BaLaMnRuO6 (I-4)

BaLaMnRuO6 was built from BaLaNiRuO6 (I-4) by replacing Ni by Mn.

We optimised the atoms and lattice with plane-wave r2SCAN in VASP, keeping the symmetry. For comparison we relaxed it with PBEsol (VASP) and the machine-learned potential MACE-MPA-0.

Computing times, on virtual CPUs of a shared Intel Xeon server
Method | k-points | One run
r2SCAN (VASP) | 7×7×7 | not given
PBEsol (VASP) | 7×7×7 | not given
mBEEF (VASP) | 7×7×7 | not given
HSE06 (VASP) | 6×6×6 | not given
MACE-MPA-0 | n/a | under 1 s on 1 CPU
PBEsol+DMFT (w2dynamics) | 8×8×8 | 40 min on 8 CPUs
One run is the wall time to compute the 10-atom cell from scratch, at fixed geometry with those k-points, plus any analysis of its bands, orbitals and charges, which differs between methods. HSE06 (VASP) takes its exact exchange from every second k-point along each axis. DMFT's k-points and times are for primitive cells, which can have fewer atoms, and one run covers its bands and all the iterations of its loop.

r2SCAN tends to overstate a metal's moments. r2SCAN often misses the gap of magnetic compounds like this one. The formation energy's elemental references include antiferromagnetic fcc Mn. The density of states is a broadened average over interpolated bands, and can be 20% or more from the value at the Fermi level itself. The spins were started parallel, and another order may lie lower. A review of the runs doubts the spin moment per atom, band gap, density of states, formation energy and volume per atom from PBEsol (VASP), as a missing or small moment may come from starting with too little spin, or none.

The crystal is tetragonal (I-4). Its primitive cell in POSCAR format:
BaLaMnRuO6
1.0
-2.7642 2.7642 4.1429
2.7642 -2.7642 4.1429
2.7642 2.7642 -4.1429
O Mn Ru Ba La
6 1 1 1 1
Direct
0.5152 0.0152 0.5
0.9848 0.4848 0.5
0.521 0.926 0.9864
0.074 0.0604 0.595
0.9396 0.5346 0.0136
0.4654 0.479 0.405
0.25 0.75 0.5
0.75 0.25 0.5
0 0 0
0.5 0.5 0

At 0 K, MACE-MPA-0 finds it unstable, with imaginary vibration at the zone centre (down to 97i cm⁻¹).

Formation energy (eV/atom): r2SCAN gives −2.515
Spin moment per atom (μB): r2SCAN gives 0.61, PBEsol gives 0.32
Volume per atom (Å³): r2SCAN gives 12.66, MACE-MPA-0 gives 13.42
Density of states at E_F (states/eV per atom): r2SCAN gives 0.18, PBEsol gives 0.71

It has no band gap in r2SCAN, and the states at the Fermi level are mainly Ru d and O p. Dynamical mean-field theory (PBEsol+DMFT in w2dynamics; U = 6.8 eV and J = 0.76 eV on Mn d; U = 4.8 eV and J = 0.62 eV on Ru d; a static U of 8 eV on O p; no 4f states) describes the paramagnet at 600 K. Such results depend on U and J, and a gap is typically 0.6 eV off. The paramagnet is an insulator, whose states are 70% Mn and Ru d just below the gap and 78% just above. It has a gap of about 0.4 eV and unscreened d moments of up to 3.9 μB.

A sample of this composition has been made, with a cell that fits I4/mcm (King et al., 2011).